Relaxed structures: In3NAs2

Films of In3NAs2 with (100) faces were cut to different thicknesses. Each has the bulk's composition, and bare surfaces. Indices refer to the conventional cell of the ordered crystal (Imm2). The in-plane lattice was held at the bulk's, and all atoms relaxed.

The (100) surface of In3NAs2 (Imm2), 4.0 Å film, relaxed in WC (SIESTA):
12
Lattice="5.6935 0 0 0 12.3129 0 0 0 15.0123" pbc="T T F"
As 3.062 2.229 5.918
As 3.062 10.084 5.918
In 4.157 0 6.828
N 3.092 6.156 7.086
In 3.989 4.26 7.353
In 3.989 8.053 7.353
In 1.142 1.897 7.659
In 1.142 10.416 7.659
N 0.245 0 7.926
In 1.31 6.156 8.184
As 0.215 3.928 9.094
As 0.215 8.385 9.094

The (100) surface of In3NAs2 (Imm2), 6.0 Å film, relaxed in WC (SIESTA):
18
Lattice="5.6935 0 0 0 12.3129 0 0 0 17.0247" pbc="T T F"
As 2.827 1.965 6.095
As 2.827 10.348 6.095
N 2.902 6.156 6.63
In 3.878 4.296 6.749
In 3.878 8.017 6.749
In 4.434 0 6.877
N 0.225 0 8.512
In 1.59 1.785 8.512
As 0.165 4.048 8.512
In 1.749 6.156 8.512
As 0.165 8.265 8.512
In 1.59 10.528 8.512
In 4.434 0 10.148
In 3.878 4.296 10.276
In 3.878 8.017 10.276
N 2.902 6.156 10.395
As 2.827 1.965 10.93
As 2.827 10.348 10.93

The (100) surface of In3NAs2 (Imm2), 8.0 Å film, relaxed in PBEsol (VASP):
24
Lattice="5.6562 0 0 0 12.2315 0 0 0 19.037" pbc="T T F"
As 2.806 1.993 6.037
As 2.806 10.238 6.037
N 2.929 6.116 6.842
In 3.831 4.247 6.883
In 3.831 7.984 6.883
In 4.247 0 6.978
In 1.401 1.787 8.303
In 1.401 10.444 8.303
N 0.135 0 8.467
As 0.136 4.083 8.584
In 1.794 6.116 8.638
As 0.136 8.149 8.584
In 4.622 0 10.399
As 2.964 2.033 10.453
As 2.964 10.198 10.453
N 2.963 6.116 10.57
In 4.229 4.329 10.734
In 4.229 7.903 10.734
In 1.419 6.116 12.059
N 0.101 0 12.195
In 1.003 1.868 12.154
In 1.003 10.363 12.154
As 5.634 4.122 13
As 5.634 8.109 13

The (100) surface of In3NAs2 (Imm2), 8.0 Å film, relaxed in WC (SIESTA):
24
Lattice="5.6935 0 0 0 12.3129 0 0 0 19.037" pbc="T T F"
As 2.824 2.016 6.003
As 2.824 10.297 6.003
N 2.908 6.156 6.768
In 3.867 4.286 6.864
In 3.867 8.027 6.864
In 4.267 0 6.957
In 1.416 1.806 8.282
In 1.416 10.507 8.282
N 0.138 0 8.463
As 0.138 4.114 8.588
In 1.816 6.156 8.622
As 0.138 8.199 8.588
In 4.663 0 10.415
As 2.985 2.043 10.449
As 2.985 10.27 10.449
N 2.985 6.156 10.574
In 4.263 4.35 10.755
In 4.263 7.962 10.755
In 1.42 6.156 12.08
In 1.02 1.871 12.173
In 1.02 10.442 12.173
N 0.061 0 12.269
As 5.671 4.141 13.034
As 5.671 8.172 13.034
